Orthorhombic IrIn4 from first principles

This crystal was modelled from IrSn4 (Ccce) by replacing Sn by In.

Structure relaxed by PBEsol in the program GPAW. Also run on that structure: the hybrid HSE06 (VASP). Relaxed separately: the machine-learned potential PET-MAD-S 1.6 and r2SCAN (VASP).

Computing times, on virtual CPUs of a shared Intel Xeon server
Method | k-points | One run
PBEsol (GPAW) | 6×6×5 | 2.4 min on 8 CPUs
r2SCAN (VASP) | 6×6×5 | not given
mBEEF (VASP) | 6×6×5 | not given
HSE06 (VASP) | 6×6×6 | not given
HSEsol (VASP) | 6×6×6 | not given
PET-MAD-S 1.6 | n/a | under 1 s on 1 CPU
One run is the wall time to compute the 10-atom cell from scratch, at fixed geometry with those k-points, plus any analysis of its bands, orbitals and charges, which differs between methods. HSE06 (VASP) takes its exact exchange from every second k-point along each axis. HSEsol (VASP) takes its exact exchange from every second k-point along each axis.

The relaxed crystal lies within 0.1 Å of the higher symmetry I4/mmm. In a test of crystals so near a higher symmetry, about one in twenty had stopped over 1 meV per atom short of its minimum. HSE06 tends to make a metal's bands too wide and its moments too large, so a GGA is often nearer to measurement. The density of states is a broadened average over interpolated bands, and can be 20% or more from the value at the Fermi level itself.

data_IrIn4
_symmetry_space_group_name_H-M 'Fmmm'
_symmetry_Int_Tables_number 69
_cell_length_a 6.233
_cell_length_b 6.251
_cell_length_c 12.174
_cell_angle_alpha 90
_cell_angle_beta 90
_cell_angle_gamma 90
loop_
_atom_site_label
_atom_site_fract_x
_atom_site_fract_y
_atom_site_fract_z
In1 0.25 0.25 0.1307
Ir1 0 0 0.5

Property | PBEsol | HSE06 | PET-MAD-S 1.6 | r2SCAN
Formation energy (eV/atom) | −0.048 | n/a | −0.180 | −0.152
Volume per atom (Å³) | 23.72 | n/a | 24.22 | 24.53
Bulk modulus (GPa) | n/a | n/a | 74 | n/a
Density of states within 0.4 eV of E_F (states/eV per atom) | 0.58 | 0.49 | n/a | 0.56

It has no band gap in PBEsol, and the states at the Fermi level are mainly Ir d and In p. It has none in HSE06 or HSEsol either.

At 0 K, PET-MAD-S 1.6 finds a vibration that is very soft or unstable.